Relaxed structures: In2Al2SeS3

The Se and S atoms of In2Al2SeS3 were arranged in different patterns on the sites that they share. All patterns used one cell of 16 atoms with 8 of these sites, and the atoms and the lattice relaxed.

In2Al2SeS3 (Cm), Cm order with 40% unlike pairs, relaxed in r2SCAN (VASP):
{"group": "Cm", "cell": {"a": 10.787, "b": 5.815, "c": 6.822, "beta": 93.79}, "sites": [["Al", "4b", 0.0017, 0.2556, 0.9952], ["In", "2a", 0.2297, 0, 0.5577], ["In", "2a", 0.2598, 0.5, 0.4423], ["S", "2a", 0.0149, 0, 0.7499], ["S", "2a", 0.1611, 0.5, 0.0474], ["S", "2a", 0.3428, 0, 0.9449], ["Se", "2a", 0.4882, 0.5, 0.2675]]}

In2Al2SeS3 (Cm), Cm order with 40% unlike pairs, relaxed in PBEsol (GPAW):
{"group": "Cm", "cell": {"a": 10.501, "b": 5.81, "c": 6.769, "beta": 93.97}, "sites": [["Al", "4b", 0.0013, 0.2555, 0.9939], ["In", "2a", 0.2313, 0, 0.5588], ["In", "2a", 0.2615, 0.5, 0.447], ["S", "2a", 0.0085, 0, 0.7424], ["S", "2a", 0.167, 0.5, 0.0408], ["S", "2a", 0.3357, 0, 0.9522], ["Se", "2a", 0.4934, 0.5, 0.2709]]}

In2Al2SeS3 (Cm), Cm order with 60% unlike pairs, relaxed in r2SCAN (VASP):
{"group": "Cm", "cell": {"a": 10.793, "b": 5.842, "c": 6.66, "beta": 92.13}, "sites": [["Al", "4b", 0.4967, 0.2501, 0.9923], ["In", "2a", 0.2322, 0, 0.5546], ["In", "2a", 0.2689, 0.5, 0.4461], ["S", "2a", 0.0097, 0, 0.7357], ["S", "2a", 0.3407, 0, 0.9504], ["S", "2a", 0.4864, 0.5, 0.2495], ["Se", "2a", 0.1687, 0.5, 0.0307]]}

In2Al2SeS3 (Cm), Cm order with 60% unlike pairs, relaxed in PBEsol (GPAW):
{"group": "Cm", "cell": {"a": 10.465, "b": 5.85, "c": 6.585, "beta": 92.53}, "sites": [["Al", "4b", 0.4968, 0.2491, 0.9929], ["In", "2a", 0.2292, 0, 0.5459], ["In", "2a", 0.2703, 0.5, 0.4528], ["S", "2a", 0.0033, 0, 0.7309], ["S", "2a", 0.3337, 0, 0.9595], ["S", "2a", 0.4937, 0.5, 0.2556], ["Se", "2a", 0.1763, 0.5, 0.0212]]}

In2Al2SeS3 (C2/m), C2/m order with 60% unlike pairs, relaxed in PBEsol (GPAW):
{"group": "C2/m", "cell": {"a": 10.448, "b": 5.851, "c": 13.168, "beta": 92.55}, "sites": [["Al", "8j", 0.0032, 0.2511, 0.7514], ["In", "4i", 0.2289, 0, 0.0217], ["In", "4i", 0.2292, 0, 0.524], ["S", "4i", 0.0032, 0, 0.1179], ["S", "4i", 0.0053, 0, 0.6198], ["S", "4i", 0.1662, 0.5, 0.7681], ["Se", "4i", 0.1769, 0.5, 0.2618]]}

In2Al2SeS3 (C2/m), C2/m order with 40% unlike pairs, relaxed in r2SCAN (VASP):
{"group": "C2/m", "cell": {"a": 10.766, "b": 5.816, "c": 13.645, "beta": 93.93}, "sites": [["Al", "4g", 0, 0.2581, 0], ["Al", "4h", 0, 0.2531, 0.5], ["In", "4i", 0.228, 0, 0.2838], ["In", "4i", 0.2406, 0, 0.7731], ["S", "4i", 0.0113, 0, 0.3756], ["S", "4i", 0.1592, 0.5, 0.5224], ["S", "4i", 0.1598, 0.5, 0.0285], ["Se", "4i", 0.0138, 0, 0.8654]]}

In2Al2SeS3 (C2/m), C2/m order with 40% unlike pairs, relaxed in PBEsol (GPAW):
{"group": "C2/m", "cell": {"a": 10.487, "b": 5.811, "c": 13.536, "beta": 94.15}, "sites": [["Al", "4g", 0, 0.2581, 0], ["Al", "4h", 0, 0.2534, 0.5], ["In", "4i", 0.2277, 0, 0.2842], ["In", "4i", 0.2402, 0, 0.7705], ["S", "4i", 0.0042, 0, 0.3729], ["S", "4i", 0.1657, 0.5, 0.5171], ["S", "4i", 0.166, 0.5, 0.027], ["Se", "4i", 0.0094, 0, 0.8627]]}
